Trigonal Ir3SnPb2 from first principles

Ir3SnPb2 was built from IrSn (P63/mmc) by replacing 66.7% of the Sn by Pb in an ordered pattern.

Method
Structure relaxed by r2SCAN in our DFT code. Relaxed separately: the hybrid HSE06 (our DFT code) and PBEsol (our DFT code).

Computing times, on virtual CPUs of a shared AMD EPYC server
Method | k-points | One run
r2SCAN (our DFT code) | 5×5×5 | 2 min on 1 CPU
PBEsol (our DFT code) | 5×5×5 | 63 s on 1 CPU
SCAN+rVV10 (VASP) | 5×5×5 | not given
r2SCAN+SOC (our DFT code) | 5×5×5 | 3.3 min on 2 CPUs
HSE12s (our DFT code) | 5×5×5 | 2.1 min on 8 CPUs
HSE06 (our DFT code) | 5×5×5 | 3 min on 8 CPUs
One run is the wall time to compute the 12-atom cell from scratch, at fixed geometry with those k-points, plus any analysis of its bands, orbitals and charges, which differs between methods.

HSE06 tends to make a metal's bands too wide and its moments too large, so a GGA is often nearer to measurement. The density of states is a broadened average over interpolated bands, and can be 20% or more from the value at the Fermi level itself.

Properties
Property | r2SCAN | HSE06 | PBEsol
Formation energy (eV/atom) | 0.046 | −0.005 | 0.132
Volume per atom (Å³) | 20.49 | 20.19 | 20.22
Bulk modulus (GPa) | n/a | n/a | 153
Density of states within 0.4 eV of E_F (states/eV per atom) | 0.47 | 0.34 | 0.54
Shear modulus (GPa) | n/a | n/a | 53
Debye temperature from elasticity (K) | n/a | n/a | 229

It has no band gap in r2SCAN. It has none in HSE12s or HSE06 either. Local-orbital PBEsol in the program CP2K disagrees on the formation energy, giving 0.342 eV/atom.

Stability
At 0 K, r2SCAN finds no imaginary vibration at the zone centre. In r2SCAN it is unstable against its elements.

Structure
The crystal is trigonal (R32). Its primitive cell in extended XYZ format, in Å:
12
Lattice="-4.085 0 -5.671 2.0425 3.5378 -5.671 2.0425 -3.5378 -5.671" pbc="T T T"
Pb -2.043 -1.2 -9.924
Pb 2.025 -1.169 -9.924
Pb 0.018 2.369 -9.924
Pb 0 -2.359 -7.089
Sn -2.043 1.179 -7.09
Sn 2.043 1.179 -7.088
Ir -4.032 -0.029 -5.706
Ir -0.001 0.06 -5.706
Ir -0.051 -0.031 -11.377
Ir -0.053 -0.029 -14.142
Ir 0.051 -0.031 -2.8
Ir 0.001 0.06 -8.471